Ta5NbTe6 (P-62m)

This crystal was modelled from NbS (P-6m2) by replacing S by Te, then replacing 83.3% of the Nb by Ta in an ordered pattern.

r2SCAN: meta-GGA DFT, gave the structure
PBEsol: plane-wave DFT, relaxed for itself
MACE-MPA-0: machine-learned potential, relaxed for itself

Computing times, on virtual CPUs of a shared Intel Xeon server
Method | k-points | One run
r2SCAN | 6×6×4 | 2.4 min on 1 CPU
PBEsol | 6×6×4 | 89 s on 1 CPU
MACE-MPA-0 | n/a | under 1 s on 1 CPU
PBEsol+DMFT (w2dynamics) | 6×6×4 | not given
One run is the wall time to compute the 12-atom cell from scratch, at fixed geometry with those k-points, plus any analysis of its bands, orbitals and charges, which differs between methods. DMFT's k-points and times are for primitive cells, which can have fewer atoms, and one run covers its bands and all the iterations of its loop.

The density of states is a broadened average over interpolated bands, and can be 20% or more from the value at the Fermi level itself.

The crystal is hexagonal (P-62m). Its primitive cell in POSCAR format:
Ta5NbTe6
1.0
5.5 3.1754 0
0 -6.3508 0
0 0 -7.3665
Te Ta Nb
6 5 1
Direct
0.0004 0.667 0.7506
0.0004 0.667 0.2494
0.333 0.3333 0.7506
0.333 0.3333 0.2494
0.6667 0.9996 0.7506
0.6667 0.9996 0.2494
0 0 0
0 0 0.5
0.3333 0.6667 0
0.3333 0.6667 0.5
0.6667 0.3333 0
0.6667 0.3333 0.5

At 0 K, r2SCAN finds no imaginary vibration at the zone centre, though MACE-MPA-0 finds it unstable, with imaginary vibration in a supercell of 48 atoms (down to 27i cm⁻¹). In r2SCAN it is unstable against its elements.

Property | r2SCAN | PBEsol | MACE-MPA-0
Formation energy (eV/atom) | 0.125 | 0.085 | 0.082
Volume per atom (Å³) | 21.44 | 20.87 | 20.61
Bulk modulus (GPa) | n/a | 140 | 166
Density of states within 0.4 eV of E_F (states/eV per atom) | 0.65 | 0.71 | n/a
Shear modulus (GPa) | n/a | 65 | 63
Debye temperature from elasticity (K) | n/a | 284 | 280

It has no band gap in r2SCAN, and the states at the Fermi level are mainly Ta d. Dynamical mean-field theory (PBEsol+DMFT in w2dynamics; U = 3 eV and J = 0.48 eV on Nb d; a static U of 2 eV on Te p) describes the paramagnet at 600 K. Such results depend on U and J, and some true Mott insulators stay metals. The paramagnet is a Fermi liquid. It has a mass enhancement of 1.0 and no large unscreened d moment.